Relaxed structures: Sr2Pd5Au5

In Sr2Pd5Au5, one Sr atom in 4 (next to 6 Au and 12 Pd) was replaced by Na, Ca or Ba. All runs used one cell of 24 atoms, in which the atoms and the lattice relaxed.

Na substituting for Sr (next to 6 Au and 12 Pd) in Sr2Pd5Au5 (Pmmm), 1 in 4, relaxed in r2SCAN:
{"group": "Fmmm", "cell": {"a": 8.984, "b": 10.995, "c": 19.144}, "sites": [["Au", "8d", 0.25, 0, 0.25], ["Au", "8i", 0, 0, 0.1569], ["Au", "8i", 0, 0, 0.3363], ["Au", "16m", 0, 0.2428, 0.0813], ["Na", "4a", 0, 0, 0], ["Pd", "8e", 0.25, 0.25, 0], ["Pd", "32p", 0.2466, 0.1259, 0.3754], ["Sr", "4b", 0, 0, 0.5], ["Sr", "8c", 0, 0.25, 0.25]]}

Na substituting for Sr (next to 6 Au and 12 Pd) in Sr2Pd5Au5 (Pmmm), 1 in 4, relaxed in PBEsol:
{"group": "Fmmm", "cell": {"a": 8.934, "b": 10.86, "c": 18.952}, "sites": [["Au", "8d", 0.25, 0, 0.25], ["Au", "8i", 0, 0, 0.1579], ["Au", "8i", 0, 0, 0.3363], ["Au", "16m", 0, 0.2435, 0.0815], ["Na", "4a", 0, 0, 0], ["Pd", "8e", 0.25, 0.25, 0], ["Pd", "32p", 0.247, 0.1258, 0.3758], ["Sr", "4b", 0, 0, 0.5], ["Sr", "8c", 0, 0.25, 0.25]]}

Ca substituting for Sr (next to 6 Au and 12 Pd) in Sr2Pd5Au5 (Pmmm), 1 in 4, relaxed in r2SCAN:
{"group": "Fmmm", "cell": {"a": 8.977, "b": 11.014, "c": 19.184}, "sites": [["Au", "8d", 0.25, 0, 0.25], ["Au", "8i", 0, 0, 0.1595], ["Au", "8i", 0, 0, 0.3364], ["Au", "16m", 0, 0.2452, 0.082], ["Ca", "4a", 0, 0, 0], ["Pd", "8e", 0.25, 0.25, 0], ["Pd", "32p", 0.248, 0.1252, 0.3762], ["Sr", "4b", 0, 0, 0.5], ["Sr", "8c", 0, 0.25, 0.25]]}

Ca substituting for Sr (next to 6 Au and 12 Pd) in Sr2Pd5Au5 (Pmmm), 1 in 4, relaxed in PBEsol:
{"group": "Fmmm", "cell": {"a": 8.924, "b": 10.888, "c": 18.984}, "sites": [["Au", "8d", 0.25, 0, 0.25], ["Au", "8i", 0, 0, 0.1601], ["Au", "8i", 0, 0, 0.3363], ["Au", "16m", 0, 0.2457, 0.0822], ["Ca", "4a", 0, 0, 0], ["Pd", "8e", 0.25, 0.25, 0], ["Pd", "32p", 0.2482, 0.1251, 0.3764], ["Sr", "4b", 0, 0, 0.5], ["Sr", "8c", 0, 0.25, 0.25]]}

Ba substituting for Sr (next to 6 Au and 12 Pd) in Sr2Pd5Au5 (Pmmm), 1 in 4, relaxed in r2SCAN:
{"group": "Fmmm", "cell": {"a": 8.929, "b": 11.156, "c": 19.421}, "sites": [["Au", "8d", 0.25, 0, 0.25], ["Au", "8i", 0, 0, 0.166], ["Au", "8i", 0, 0, 0.3374], ["Au", "16m", 0, 0.2457, 0.4156], ["Ba", "4a", 0, 0, 0], ["Pd", "8e", 0.25, 0.25, 0], ["Pd", "32p", 0.2484, 0.1258, 0.1254], ["Sr", "4b", 0, 0, 0.5], ["Sr", "8c", 0, 0.25, 0.25]]}

Ba substituting for Sr (next to 6 Au and 12 Pd) in Sr2Pd5Au5 (Pmmm), 1 in 4, relaxed in PBEsol:
{"group": "Fmmm", "cell": {"a": 8.884, "b": 11.007, "c": 19.186}, "sites": [["Au", "8d", 0.25, 0, 0.25], ["Au", "8i", 0, 0, 0.1657], ["Au", "8i", 0, 0, 0.3371], ["Au", "16m", 0, 0.2463, 0.4157], ["Ba", "4a", 0, 0, 0], ["Pd", "8e", 0.25, 0.25, 0], ["Pd", "32p", 0.2486, 0.1256, 0.1249], ["Sr", "4b", 0, 0, 0.5], ["Sr", "8c", 0, 0.25, 0.25]]}
